Relaxed structures: VRu

In VRu, a fraction x of the V atoms was replaced by Cr. Every composition used one cell of 8 atoms with 4 of these sites, and the atoms and the lattice relaxed.

VCrRu2 (P4/mmm), spin-polarized, relaxed in BLYP (VASP):
{"group": "P4/mmm", "cell": {"a": 4.303, "c": 3.044}, "sites": [["Cr", "1a", 0, 0, 0], ["Ru", "2e", 0, 0.5, 0.5], ["V", "1c", 0.5, 0.5, 0]]}

VCrRu2 (P4/mmm), spin-polarized, relaxed in BEEF-vdW (VASP):
{"group": "P4/mmm", "cell": {"a": 4.251, "c": 3.005}, "sites": [["Cr", "1a", 0, 0, 0], ["Ru", "2e", 0, 0.5, 0.5], ["V", "1c", 0.5, 0.5, 0]]}

VCrRu2 (P4/mmm), spin-polarized, relaxed in r2SCAN (our DFT code):
{"group": "P4/mmm", "cell": {"a": 4.222, "c": 3.004}, "sites": [["Cr", "1a", 0, 0, 0], ["Ru", "2e", 0, 0.5, 0.5], ["V", "1c", 0.5, 0.5, 0]]}

VCrRu2 (P4/mmm), spin-polarized, relaxed in LDA (SIESTA):
{"group": "P4/mmm", "cell": {"a": 4.164, "c": 2.942}, "sites": [["Cr", "1a", 0, 0, 0], ["Ru", "2e", 0, 0.5, 0.5], ["V", "1c", 0.5, 0.5, 0]]}

CrRu (Pm-3m), spin-polarized, relaxed in BLYP (VASP):
{"group": "Pm-3m", "cell": {"a": 3.03}, "sites": [["Cr", "1a", 0, 0, 0], ["Ru", "1b", 0.5, 0.5, 0.5]]}
